Relaxed structures: ScBiO3

In ScBiO3, one Sc atom in 6 was replaced by Zr, La or Pb. All runs used one cell of 30 atoms, in which the atoms and the lattice relaxed.

Zr substituting for Sc in ScBiO3 (R3c), 1 in 6, relaxed in r2SCAN (VASP):
30
Lattice="-5.791 0 0 -2.8955 -5.0151 0 0 0 14.44" pbc="T T T"
Sc -5.791 -3.343 0.769
O -7.126 -4.642 1.685
O -3.999 -3.85 1.685
O -6.248 -1.538 1.685
Bi -2.895 -1.672 2.385
Zr 0 0 3.172
O -2.521 -3.228 4.08
O -4.43 -1.218 4.08
O -1.735 -0.569 4.08
Bi -5.791 -3.343 4.948
Sc -2.895 -1.672 5.605
O -6.195 -4.894 6.516
O -4.246 -2.918 6.516
O -6.932 -2.218 6.516
Bi 0 0 7.336
Sc -5.791 -3.343 8.041
O -4.452 -4.622 8.938
O -7.567 -3.864 8.938
O -5.354 -1.545 8.938
Bi -2.895 -1.672 9.712
Sc 0 0 10.44
O -3.358 -3.216 11.345
O -1.327 -1.3 11.345
O -4.001 -0.499 11.345
Bi -5.791 -3.343 12.082
Sc -2.895 -1.672 12.823
O -5.313 -4.889 13.742
O -7.369 -2.984 13.742
O -4.691 -2.157 13.742
Bi 0 0 14.379

Zr substituting for Sc in ScBiO3 (R3c), 1 in 6, relaxed in PBEsol (VASP):
30
Lattice="-5.7487 0 0 -2.8743 -4.9785 0 0 0 14.287" pbc="T T T"
Sc -5.749 -3.319 0.756
O -7.049 -4.633 1.687
O -3.96 -3.788 1.687
O -6.237 -1.535 1.687
Bi -2.874 -1.66 2.318
Zr 0 0 3.142
O -2.453 -3.208 4.061
O -4.426 -1.25 4.061
O -1.744 -0.52 4.061
Bi -5.749 -3.319 4.853
Sc -2.874 -1.66 5.551
O -6.195 -4.862 6.463
O -4.189 -2.934 6.463
O -6.862 -2.161 6.463
Bi 0 0 7.203
Sc -5.749 -3.319 7.959
O -4.443 -4.618 8.855
O -7.526 -3.801 8.855
O -5.277 -1.539 8.855
Bi -2.874 -1.66 9.556
Sc 0 0 10.324
O -3.365 -3.199 11.237
O -1.295 -1.315 11.237
O -3.963 -0.465 11.237
Bi -5.749 -3.319 11.901
Sc -2.874 -1.66 12.684
O -5.247 -4.861 13.613
O -7.335 -2.982 13.613
O -4.664 -2.113 13.613
Bi 0 0 14.177

La substituting for Sc in ScBiO3 (R3c), 1 in 6, relaxed in r2SCAN (VASP):
30
Lattice="-5.8469 0 0 -2.9235 -5.0636 0 0 0 14.621" pbc="T T T"
Bi 0 0 0.026
Sc -5.847 -3.376 0.688
O -7.122 -4.755 1.57
O -4.014 -3.79 1.57
O -6.404 -1.581 1.57
Bi -2.923 -1.688 2.469
La 0 0 3.393
O -2.18 -3.031 4.156
O -4.459 -1.66 4.156
O -2.132 -0.372 4.156
Bi -5.847 -3.376 5.082
Sc -2.923 -1.688 5.733
O -6.351 -4.965 6.677
O -4.219 -3.018 6.677
O -6.971 -2.144 6.677
Bi 0 0 7.511
Sc -5.847 -3.376 8.164
O -4.501 -4.673 9.074
O -7.643 -3.892 9.074
O -5.396 -1.562 9.074
Bi -2.923 -1.688 9.858
Sc 0 0 10.58
O -3.383 -3.236 11.446
O -1.353 -1.312 11.446
O -4.035 -0.516 11.446
Bi -5.847 -3.376 12.228
Sc -2.923 -1.688 12.949
O -5.357 -4.92 13.812
O -7.43 -3.028 13.812
O -4.754 -2.179 13.812

La substituting for Sc in ScBiO3 (R3c), 1 in 6, relaxed in PBEsol (VASP):
30
Lattice="-5.7966 0 0 -2.8983 -5.02 0 0 0 14.5544" pbc="T T T"
Sc -5.797 -3.347 0.669
O -7.036 -4.743 1.556
O -3.968 -3.722 1.556
O -6.386 -1.575 1.556
Bi -2.898 -1.673 2.414
La 0 0 3.342
O -2.145 -3.014 4.149
O -4.436 -1.655 4.149
O -2.114 -0.351 4.149
Bi -5.797 -3.347 5.052
Sc -2.898 -1.673 5.707
O -6.322 -4.936 6.68
O -4.158 -3.007 6.68
O -6.911 -2.097 6.68
Bi 0 0 7.462
Sc -5.797 -3.347 8.137
O -4.487 -4.656 9.061
O -7.585 -3.826 9.061
O -5.317 -1.558 9.061
Bi -2.898 -1.673 9.775
Sc 0 0 10.541
O -3.389 -3.214 11.409
O -1.319 -1.328 11.409
O -3.987 -0.478 11.409
Bi -5.797 -3.347 12.124
Sc -2.898 -1.673 12.884
O -5.273 -4.883 13.751
O -7.388 -3.032 13.751
O -4.728 -2.126 13.751
Bi 0 0 14.52

Pb substituting for Sc in ScBiO3 (R3c), 1 in 6, spin-polarized, relaxed in r2SCAN (VASP):
30
Lattice="-5.8292 0 0 -2.9146 -5.0482 0 0 0 14.544" pbc="T T T"
Bi 0 0 0.056
Sc -5.829 -3.365 0.715
O -7.123 -4.723 1.6
O -4.007 -3.807 1.6
O -6.358 -1.567 1.6
Bi -2.915 -1.683 2.44
Pb 0 0 3.358
O -2.219 -3.037 4.12
O -4.435 -1.608 4.12
O -2.089 -0.403 4.12
Bi -5.829 -3.365 5.003
Sc -2.915 -1.683 5.714
O -6.327 -4.938 6.615
O -4.219 -3.01 6.615
O -6.942 -2.148 6.615
Bi 0 0 7.433
Sc -5.829 -3.365 8.104
O -4.491 -4.666 9.012
O -7.625 -3.874 9.012
O -5.372 -1.556 9.012
Bi -2.915 -1.683 9.798
Sc 0 0 10.514
O -3.377 -3.229 11.391
O -1.344 -1.31 11.391
O -4.022 -0.509 11.391
Bi -5.829 -3.365 12.178
Sc -2.915 -1.683 12.891
O -5.36 -4.911 13.772
O -7.402 -2.999 13.772
O -4.725 -2.186 13.772

Pb substituting for Sc in ScBiO3 (R3c), 1 in 6, spin-polarized, relaxed in PBEsol (VASP):
30
Lattice="-5.7825 0 0 -2.8912 -5.0078 0 0 0 14.4805" pbc="T T T"
Sc -5.782 -3.339 0.689
O -7.036 -4.717 1.58
O -3.962 -3.735 1.58
O -6.349 -1.564 1.58
Bi -2.891 -1.669 2.402
Pb 0 0 3.312
O -2.183 -3.019 4.129
O -4.414 -1.608 4.129
O -2.076 -0.381 4.129
Bi -5.782 -3.339 4.975
Sc -2.891 -1.669 5.698
O -6.304 -4.908 6.619
O -4.163 -3.006 6.619
O -6.881 -2.102 6.619
Bi 0 0 7.38
Sc -5.782 -3.339 8.081
O -4.478 -4.653 8.997
O -7.573 -3.811 8.997
O -5.296 -1.551 8.997
Bi -2.891 -1.669 9.718
Sc 0 0 10.472
O -3.385 -3.208 11.352
O -1.311 -1.327 11.352
O -3.977 -0.472 11.352
Bi -5.782 -3.339 12.073
Sc -2.891 -1.669 12.827
O -5.278 -4.876 13.709
O -7.366 -3.007 13.709
O -4.703 -2.133 13.709
Bi 0 0 14.477
